Relaxed structures: Zr2Sb

One point defect at a time was put into Zr2Sb: Zr vacancy (8-fold site); Zr vacancy (5-fold site); Sb vacancy. The perfect cell has 30 atoms. Its lattice was held, and the atoms relaxed.

Zr2Sb (I4/mmm), relaxed in r2SCAN:
{"group": "I4/mmm", "cell": {"a": 4.127, "c": 15.978}, "sites": [["Sb", "4e", 0, 0, 0.3616], ["Zr", "4c", 0, 0.5, 0], ["Zr", "4e", 0, 0, 0.1774]]}

Zr2Sb (I4/mmm), relaxed in PBEsol:
{"group": "I4/mmm", "cell": {"a": 4.079, "c": 15.806}, "sites": [["Sb", "4e", 0, 0, 0.3615], ["Zr", "4c", 0, 0.5, 0], ["Zr", "4e", 0, 0, 0.1773]]}

A neutral Zr vacancy (8-fold site) in Zr2Sb (I4/mmm), 30-atom cell, relaxed in r2SCAN:
{"group": "C2/m", "cell": {"a": 13.05, "b": 15.978, "c": 9.228, "beta": 135.0}, "sites": [["Sb", "4g", 0, 0.1365, 0], ["Sb", "8j", 0.1012, 0.364, 0.3999], ["Sb", "8j", 0.1972, 0.1393, 0.7939], ["Zr", "2d", 0, 0.5, 0.5], ["Zr", "4g", 0, 0.3222, 0], ["Zr", "4i", 0.0895, 0, 0.8669], ["Zr", "4i", 0.0982, 0.5, 0.9079], ["Zr", "4i", 0.1991, 0, 0.2914], ["Zr", "4i", 0.2267, 0.5, 0.3274], ["Zr", "8j", 0.1006, 0.1801, 0.3963], ["Zr", "8j", 0.2002, 0.3243, 0.803]]}

A neutral Zr vacancy (8-fold site) in Zr2Sb (I4/mmm), 30-atom cell, relaxed in PBEsol:
{"group": "C2/m", "cell": {"a": 12.898, "b": 15.806, "c": 9.121, "beta": 135.0}, "sites": [["Sb", "4g", 0, 0.1361, 0], ["Sb", "8j", 0.101, 0.3642, 0.3997], ["Sb", "8j", 0.1963, 0.1394, 0.7921], ["Zr", "2d", 0, 0.5, 0.5], ["Zr", "4g", 0, 0.3219, 0], ["Zr", "4i", 0.0892, 0, 0.8654], ["Zr", "4i", 0.0989, 0.5, 0.9091], ["Zr", "4i", 0.1996, 0, 0.2909], ["Zr", "4i", 0.2269, 0.5, 0.328], ["Zr", "8j", 0.101, 0.1806, 0.3959], ["Zr", "8j", 0.2006, 0.3244, 0.8039]]}

A neutral Zr vacancy (5-fold site) in Zr2Sb (I4/mmm), 30-atom cell, relaxed in r2SCAN:
{"group": "I4", "cell": {"a": 9.228, "c": 15.978}, "sites": [["Sb", "2a", 0, 0, 0.1574], ["Sb", "2a", 0, 0, 0.4392], ["Sb", "8c", 0.0989, 0.2946, 0.9403], ["Sb", "8c", 0.1028, 0.2986, 0.661], ["Zr", "2a", 0, 0, 0.6221], ["Zr", "4b", 0, 0.5, 0.2996], ["Zr", "8c", 0.0987, 0.301, 0.4771], ["Zr", "8c", 0.099, 0.7987, 0.7995], ["Zr", "8c", 0.1, 0.3077, 0.1224], ["Zr", "8c", 0.1019, 0.8009, 0.3009]]}

A neutral Zr vacancy (5-fold site) in Zr2Sb (I4/mmm), 30-atom cell, relaxed in PBEsol:
{"group": "I4", "cell": {"a": 9.121, "c": 15.806}, "sites": [["Sb", "2a", 0, 0, 0.156], ["Sb", "2a", 0, 0, 0.439], ["Sb", "8c", 0.0982, 0.291, 0.9408], ["Sb", "8c", 0.1029, 0.2984, 0.6608], ["Zr", "2a", 0, 0, 0.6219], ["Zr", "4b", 0, 0.5, 0.3002], ["Zr", "8c", 0.0963, 0.301, 0.4764], ["Zr", "8c", 0.0985, 0.7991, 0.7994], ["Zr", "8c", 0.0997, 0.3077, 0.123], ["Zr", "8c", 0.1021, 0.8009, 0.3008]]}

A neutral Sb vacancy in Zr2Sb (I4/mmm), 30-atom cell, relaxed in r2SCAN:
{"group": "I4", "cell": {"a": 9.228, "c": 15.978}, "sites": [["Sb", "2a", 0, 0, 0.4373], ["Sb", "8c", 0.0998, 0.2996, 0.9387], ["Sb", "8c", 0.1032, 0.301, 0.6607], ["Zr", "2a", 0, 0, 0.6232], ["Zr", "2a", 0, 0, 0.9832], ["Zr", "4b", 0, 0.5, 0.2999], ["Zr", "8c", 0.0987, 0.8018, 0.2983], ["Zr", "8c", 0.1, 0.3005, 0.4775], ["Zr", "8c", 0.1015, 0.8002, 0.7998], ["Zr", "8c", 0.102, 0.3041, 0.1236]]}

A neutral Sb vacancy in Zr2Sb (I4/mmm), 30-atom cell, relaxed in PBEsol:
{"group": "I4", "cell": {"a": 9.121, "c": 15.806}, "sites": [["Sb", "2a", 0, 0, 0.4374], ["Sb", "8c", 0.0998, 0.2996, 0.9387], ["Sb", "8c", 0.1022, 0.3012, 0.6606], ["Zr", "2a", 0, 0, 0.6234], ["Zr", "2a", 0, 0, 0.9839], ["Zr", "4b", 0, 0.5, 0.2999], ["Zr", "8c", 0.0983, 0.8022, 0.2981], ["Zr", "8c", 0.1002, 0.3005, 0.4773], ["Zr", "8c", 0.1014, 0.3015, 0.1239], ["Zr", "8c", 0.1019, 0.8003, 0.7998]]}
